Relaxed structures: Fe2CoPd

Biaxial strain was applied to Fe2CoPd in the (001) plane. Positive strain is tensile. Indices refer to the conventional cell of the ordered crystal (P4/mmm). The atoms and the rest of the lattice relaxed, so that the only stress is the imposed one.

Fe2CoPd (P4/mmm), -1.5% biaxial strain in the (001) plane, spin-polarized, relaxed in PBE:
{"group": "P4/mmm", "cell": {"a": 2.706, "c": 6.874}, "sites": [["Co", "1d", 0.5, 0.5, 0.5], ["Fe", "2g", 0, 0, 0.2759], ["Pd", "1c", 0.5, 0.5, 0]]}

Fe2CoPd (P4/mmm), -3% biaxial strain in the (001) plane, spin-polarized, relaxed in PBE:
{"group": "P4/mmm", "cell": {"a": 2.665, "c": 7.015}, "sites": [["Co", "1d", 0.5, 0.5, 0.5], ["Fe", "2g", 0, 0, 0.2753], ["Pd", "1c", 0.5, 0.5, 0]]}

Fe2CoPd (P4/mmm), -4.5% biaxial strain in the (001) plane, spin-polarized, relaxed in PBE:
{"group": "P4/mmm", "cell": {"a": 2.624, "c": 7.186}, "sites": [["Co", "1d", 0.5, 0.5, 0.5], ["Fe", "2g", 0, 0, 0.2732], ["Pd", "1c", 0.5, 0.5, 0]]}

Fe2CoPd (P4/mmm), -4.5% biaxial strain in the (001) plane, other dimensions held, spin-polarized, relaxed in PBE:
{"group": "P4/mmm", "cell": {"a": 2.624, "c": 6.745}, "sites": [["Co", "1d", 0.5, 0.5, 0.5], ["Fe", "2g", 0, 0, 0.2746], ["Pd", "1c", 0.5, 0.5, 0]]}
